Relaxed structures: InAl2B2N5

A uniaxial stress strained InAl2B2N5 along [001]. Positive strain is tensile. Indices refer to the conventional cell of the ordered crystal (Imm2). The atoms and the rest of the lattice relaxed, so that the only stress is the imposed one.

InAl2B2N5 (Imm2), relaxed in SOGGA11 (VASP):
{"group": "Imm2", "cell": {"a": 2.898, "b": 14.353, "c": 4.37}, "sites": [["Al", "4d", 0, 0.2967, 0.9968], ["B", "4d", 0, 0.0997, 0.9955], ["In", "2b", 0, 0.5, 0.0038], ["N", "2a", 0, 0, 0.8537], ["N", "4d", 0, 0.1847, 0.7635], ["N", "4d", 0, 0.3874, 0.6904]]}

InAl2B2N5 (Imm2), -3% uniaxial strain along [001], relaxed in HSE06 (our DFT code):
{"group": "Imm2", "cell": {"a": 2.935, "b": 14.521, "c": 4.235}, "sites": [["Al", "4d", 0, 0.2978, 0.9987], ["B", "4d", 0, 0.0998, 0.9943], ["In", "2b", 0, 0.5, 0.0006], ["N", "2a", 0, 0, 0.8482], ["N", "4d", 0, 0.1861, 0.765], ["N", "4d", 0, 0.3885, 0.6926]]}

InAl2B2N5 (Imm2), -3% uniaxial strain along [001], relaxed in PBEsol (our DFT code):
{"group": "Imm2", "cell": {"a": 2.935, "b": 14.542, "c": 4.253}, "sites": [["Al", "4d", 0, 0.2977, 0.9985], ["B", "4d", 0, 0.0996, 0.9944], ["In", "2b", 0, 0.5, 0.0006], ["N", "2a", 0, 0, 0.8498], ["N", "4d", 0, 0.1856, 0.7657], ["N", "4d", 0, 0.3885, 0.6911]]}

InAl2B2N5 (Imm2), -3% uniaxial strain along [001], relaxed in r2SCAN (our DFT code):
{"group": "Imm2", "cell": {"a": 2.945, "b": 14.559, "c": 4.247}, "sites": [["Al", "4d", 0, 0.2978, 0.9991], ["B", "4d", 0, 0.0998, 0.9937], ["In", "2b", 0, 0.5, 0.0001], ["N", "2a", 0, 0, 0.8491], ["N", "4d", 0, 0.1863, 0.7645], ["N", "4d", 0, 0.3881, 0.6931]]}

InAl2B2N5 (Imm2), -3% uniaxial strain along [001], relaxed in SOGGA11 (VASP):
{"group": "Imm2", "cell": {"a": 2.927, "b": 14.501, "c": 4.239}, "sites": [["Al", "4d", 0, 0.2972, 0.9969], ["B", "4d", 0, 0.0999, 0.9956], ["In", "2b", 0, 0.5, 0.0022], ["N", "2a", 0, 0, 0.8551], ["N", "4d", 0, 0.1852, 0.7638], ["N", "4d", 0, 0.3877, 0.6899]]}

InAl2B2N5 (Imm2), -1.5% uniaxial strain along [001], relaxed in HSE06 (our DFT code):
{"group": "Imm2", "cell": {"a": 2.92, "b": 14.446, "c": 4.301}, "sites": [["Al", "4d", 0, 0.2976, 0.0014], ["B", "4d", 0, 0.0997, 0.0057], ["In", "2b", 0, 0.5, 0.9987], ["N", "2a", 0, 0, 0.1525], ["N", "4d", 0, 0.1859, 0.2351], ["N", "4d", 0, 0.3884, 0.3072]]}

InAl2B2N5 (Imm2), -1.5% uniaxial strain along [001], relaxed in PBEsol (our DFT code):
{"group": "Imm2", "cell": {"a": 2.92, "b": 14.466, "c": 4.319}, "sites": [["Al", "4d", 0, 0.2976, 0.9985], ["B", "4d", 0, 0.0995, 0.9944], ["In", "2b", 0, 0.5, 0.0013], ["N", "2a", 0, 0, 0.8491], ["N", "4d", 0, 0.1854, 0.7657], ["N", "4d", 0, 0.3883, 0.6913]]}

InAl2B2N5 (Imm2), -1.5% uniaxial strain along [001], relaxed in r2SCAN (our DFT code):
{"group": "Imm2", "cell": {"a": 2.93, "b": 14.484, "c": 4.313}, "sites": [["Al", "4d", 0, 0.2976, 0.999], ["B", "4d", 0, 0.0997, 0.9936], ["In", "2b", 0, 0.5, 0.0009], ["N", "2a", 0, 0, 0.8485], ["N", "4d", 0, 0.1861, 0.7644], ["N", "4d", 0, 0.388, 0.6933]]}

InAl2B2N5 (Imm2), -1.5% uniaxial strain along [001], relaxed in SOGGA11 (VASP):
{"group": "Imm2", "cell": {"a": 2.912, "b": 14.425, "c": 4.304}, "sites": [["Al", "4d", 0, 0.2969, 0.9969], ["B", "4d", 0, 0.0998, 0.9956], ["In", "2b", 0, 0.5, 0.003], ["N", "2a", 0, 0, 0.8543], ["N", "4d", 0, 0.185, 0.7637], ["N", "4d", 0, 0.3876, 0.6902]]}

InAl2B2N5 (Imm2), +1.5% uniaxial strain along [001], relaxed in HSE06 (our DFT code):
{"group": "Imm2", "cell": {"a": 2.893, "b": 14.31, "c": 4.432}, "sites": [["Al", "4d", 0, 0.2973, 0.0015], ["B", "4d", 0, 0.0995, 0.0059], ["In", "2b", 0, 0.5, 0.9973], ["N", "2a", 0, 0, 0.1535], ["N", "4d", 0, 0.1855, 0.2352], ["N", "4d", 0, 0.3882, 0.3069]]}

InAl2B2N5 (Imm2), +1.5% uniaxial strain along [001], relaxed in PBEsol (our DFT code):
{"group": "Imm2", "cell": {"a": 2.893, "b": 14.328, "c": 4.451}, "sites": [["Al", "4d", 0, 0.2973, 0.9985], ["B", "4d", 0, 0.0994, 0.9941], ["In", "2b", 0, 0.5, 0.0025], ["N", "2a", 0, 0, 0.8481], ["N", "4d", 0, 0.1851, 0.7656], ["N", "4d", 0, 0.3881, 0.6915]]}

InAl2B2N5 (Imm2), +1.5% uniaxial strain along [001], relaxed in r2SCAN (our DFT code):
{"group": "Imm2", "cell": {"a": 2.903, "b": 14.349, "c": 4.445}, "sites": [["Al", "4d", 0, 0.2973, 0.9988], ["B", "4d", 0, 0.0995, 0.9935], ["In", "2b", 0, 0.5, 0.0023], ["N", "2a", 0, 0, 0.8475], ["N", "4d", 0, 0.1858, 0.7643], ["N", "4d", 0, 0.3879, 0.6936]]}

InAl2B2N5 (Imm2), +1.5% uniaxial strain along [001], relaxed in SOGGA11 (VASP):
{"group": "Imm2", "cell": {"a": 2.885, "b": 14.287, "c": 4.435}, "sites": [["Al", "4d", 0, 0.2965, 0.9967], ["B", "4d", 0, 0.0996, 0.9954], ["In", "2b", 0, 0.5, 0.0046], ["N", "2a", 0, 0, 0.8532], ["N", "4d", 0, 0.1845, 0.7634], ["N", "4d", 0, 0.3873, 0.6906]]}

InAl2B2N5 (Imm2), +3% uniaxial strain along [001], relaxed in HSE06 (our DFT code):
{"group": "Imm2", "cell": {"a": 2.882, "b": 14.249, "c": 4.497}, "sites": [["Al", "4d", 0, 0.2971, 0.0016], ["B", "4d", 0, 0.0994, 0.006], ["In", "2b", 0, 0.5, 0.9966], ["N", "2a", 0, 0, 0.1539], ["N", "4d", 0, 0.1854, 0.2353], ["N", "4d", 0, 0.3882, 0.3069]]}

InAl2B2N5 (Imm2), +3% uniaxial strain along [001], relaxed in PBEsol (our DFT code):
{"group": "Imm2", "cell": {"a": 2.881, "b": 14.267, "c": 4.516}, "sites": [["Al", "4d", 0, 0.2971, 0.9985], ["B", "4d", 0, 0.0993, 0.994], ["In", "2b", 0, 0.5, 0.0032], ["N", "2a", 0, 0, 0.8477], ["N", "4d", 0, 0.185, 0.7656], ["N", "4d", 0, 0.388, 0.6915]]}

InAl2B2N5 (Imm2), +3% uniaxial strain along [001], relaxed in r2SCAN (our DFT code):
{"group": "Imm2", "cell": {"a": 2.892, "b": 14.289, "c": 4.51}, "sites": [["Al", "4d", 0, 0.2972, 0.9987], ["B", "4d", 0, 0.0994, 0.9933], ["In", "2b", 0, 0.5, 0.003], ["N", "2a", 0, 0, 0.8471], ["N", "4d", 0, 0.1856, 0.7643], ["N", "4d", 0, 0.3878, 0.6936]]}

InAl2B2N5 (Imm2), +3% uniaxial strain along [001], relaxed in SOGGA11 (VASP):
{"group": "Imm2", "cell": {"a": 2.874, "b": 14.225, "c": 4.501}, "sites": [["Al", "4d", 0, 0.2963, 0.9967], ["B", "4d", 0, 0.0995, 0.9953], ["In", "2b", 0, 0.5, 0.0054], ["N", "2a", 0, 0, 0.8527], ["N", "4d", 0, 0.1843, 0.7633], ["N", "4d", 0, 0.3872, 0.6907]]}

InAl2B2N5 (Imm2), +3% uniaxial strain along [001], other dimensions held, relaxed in HSE06 (our DFT code):
{"group": "Imm2", "cell": {"a": 2.906, "b": 14.376, "c": 4.497}, "sites": [["Al", "4d", 0, 0.2974, 0.9987], ["B", "4d", 0, 0.0994, 0.9934], ["In", "2b", 0, 0.5, 0.003], ["N", "2a", 0, 0, 0.8455], ["N", "4d", 0, 0.1855, 0.7652], ["N", "4d", 0, 0.3884, 0.6934]]}

InAl2B2N5 (Imm2), +3% uniaxial strain along [001], other dimensions held, relaxed in PBEsol (our DFT code):
{"group": "Imm2", "cell": {"a": 2.906, "b": 14.395, "c": 4.516}, "sites": [["Al", "4d", 0, 0.2974, 0.9987], ["B", "4d", 0, 0.0992, 0.9934], ["In", "2b", 0, 0.5, 0.0028], ["N", "2a", 0, 0, 0.8471], ["N", "4d", 0, 0.1851, 0.7662], ["N", "4d", 0, 0.3882, 0.6917]]}

InAl2B2N5 (Imm2), +3% uniaxial strain along [001], other dimensions held, relaxed in r2SCAN (our DFT code):
{"group": "Imm2", "cell": {"a": 2.916, "b": 14.415, "c": 4.51}, "sites": [["Al", "4d", 0, 0.2975, 0.999], ["B", "4d", 0, 0.0994, 0.9928], ["In", "2b", 0, 0.5, 0.0026], ["N", "2a", 0, 0, 0.8465], ["N", "4d", 0, 0.1858, 0.7647], ["N", "4d", 0, 0.388, 0.694]]}

InAl2B2N5 (Imm2), +3% uniaxial strain along [001], other dimensions held, relaxed in SOGGA11 (VASP):
{"group": "Imm2", "cell": {"a": 2.898, "b": 14.354, "c": 4.501}, "sites": [["Al", "4d", 0, 0.2966, 0.9969], ["B", "4d", 0, 0.0995, 0.9948], ["In", "2b", 0, 0.5, 0.0049], ["N", "2a", 0, 0, 0.8524], ["N", "4d", 0, 0.1845, 0.7639], ["N", "4d", 0, 0.3874, 0.6908]]}
